Relaxed structures: InAl3As3Sb

In InAl3As3Sb, a fraction x of the Sb atoms was replaced by Bi. Every composition used one cell of 16 atoms with 2 of these sites, and the atoms and the lattice relaxed.

InAl3As3Sb (Cm), relaxed in HSE06 (VASP):
{"group": "Cm", "cell": {"a": 7.211, "b": 4.167, "c": 13.726, "beta": 90.0}, "sites": [["Al", "2a", 0.0001, 0, 0.2385], ["Al", "2a", 0.3333, 0, 0.0032], ["Al", "2a", 0.3334, 0, 0.5058], ["As", "2a", 0.3334, 0, 0.6846], ["As", "2a", 0.3335, 0, 0.1835], ["As", "2a", 0.4999, 0.5, 0.9482], ["In", "2a", 0.4999, 0.5, 0.7554], ["Sb", "2a", 0.4999, 0.5, 0.4329]]}

InAl3As3Sb (Cm), relaxed in PBEsol (VASP):
{"group": "Cm", "cell": {"a": 7.205, "b": 4.167, "c": 13.72, "beta": 90.0}, "sites": [["Al", "2a", 0.0002, 0, 0.2382], ["Al", "2a", 0.3332, 0, 0.0028], ["Al", "2a", 0.3334, 0, 0.506], ["As", "2a", 0.3335, 0, 0.685], ["As", "2a", 0.3338, 0, 0.1834], ["As", "2a", 0.4997, 0.5, 0.9483], ["In", "2a", 0.4999, 0.5, 0.7558], ["Sb", "2a", 0.4998, 0.5, 0.4325]]}

InAl3As3Sb (Cm), relaxed in r2SCAN (VASP):
{"group": "Cm", "cell": {"a": 7.213, "b": 4.169, "c": 13.749, "beta": 90.0}, "sites": [["Al", "2a", 0.0001, 0, 0.2384], ["Al", "2a", 0.3333, 0, 0.0032], ["Al", "2a", 0.3333, 0, 0.506], ["As", "2a", 0.3335, 0, 0.6844], ["As", "2a", 0.3336, 0, 0.1833], ["As", "2a", 0.4998, 0.5, 0.9484], ["In", "2a", 0, 0, 0.7557], ["Sb", "2a", 0.4998, 0.5, 0.4327]]}

In2Al6As6BiSb (Cm), relaxed in PBEsol (VASP):
{"group": "Cm", "cell": {"a": 28.479, "b": 4.181, "c": 7.229, "beta": 104.7}, "sites": [["Al", "2a", 0.0011, 0.5, 0.1687], ["Al", "2a", 0.0012, 0, 0.6669], ["Al", "2a", 0.117, 0, 0.1167], ["Al", "2a", 0.1191, 0.5, 0.6189], ["Al", "2a", 0.2539, 0, 0.9163], ["Al", "2a", 0.2543, 0.5, 0.4254], ["As", "2a", 0.0909, 0.5, 0.2585], ["As", "2a", 0.0913, 0, 0.7562], ["As", "2a", 0.3431, 0, 0.0086], ["As", "2a", 0.3433, 0.5, 0.5109], ["As", "2a", 0.4738, 0, 0.4742], ["As", "2a", 0.4746, 0.5, 0.9747], ["Bi", "2a", 0.2157, 0, 0.2156], ["In", "2a", 0.3778, 0, 0.3776], ["In", "2a", 0.3787, 0.5, 0.879], ["Sb", "2a", 0.2163, 0.5, 0.717]]}

InAl3As3Bi (Cm), relaxed in HSE06 (VASP):
{"group": "Cm", "cell": {"a": 7.257, "b": 4.196, "c": 13.831, "beta": 90.0}, "sites": [["Al", "2a", 0.0001, 0, 0.2347], ["Al", "2a", 0.3333, 0, 0.5099], ["Al", "2a", 0.3334, 0, 0.002], ["As", "2a", 0.3335, 0, 0.6874], ["As", "2a", 0.3336, 0, 0.1811], ["As", "2a", 0.4999, 0.5, 0.9482], ["Bi", "2a", 0.4996, 0.5, 0.4321], ["In", "2a", 0.4999, 0.5, 0.7565]]}

InAl3As3Bi (Cm), relaxed in PBEsol (VASP):
{"group": "Cm", "cell": {"a": 7.248, "b": 4.199, "c": 13.826, "beta": 90.01}, "sites": [["Al", "2a", 0.0002, 0, 0.7664], ["Al", "2a", 0.3332, 0, 0.9985], ["Al", "2a", 0.3334, 0, 0.4894], ["As", "2a", 0.3339, 0, 0.8191], ["As", "2a", 0.3339, 0, 0.3118], ["As", "2a", 0.4995, 0.5, 0.0514], ["Bi", "2a", 0.4993, 0.5, 0.5687], ["In", "2a", 0, 0, 0.2427]]}

InAl3As3Bi (Cm), relaxed in r2SCAN (VASP):
{"group": "Cm", "cell": {"a": 7.258, "b": 4.197, "c": 13.853, "beta": 90.0}, "sites": [["Al", "2a", 0.0001, 0, 0.2348], ["Al", "2a", 0.3332, 0, 0.5101], ["Al", "2a", 0.3332, 0, 0.002], ["As", "2a", 0.3336, 0, 0.181], ["As", "2a", 0.3337, 0, 0.6871], ["As", "2a", 0.4997, 0.5, 0.9484], ["Bi", "2a", 0.4996, 0.5, 0.4319], ["In", "2a", 0.0001, 0, 0.7567]]}
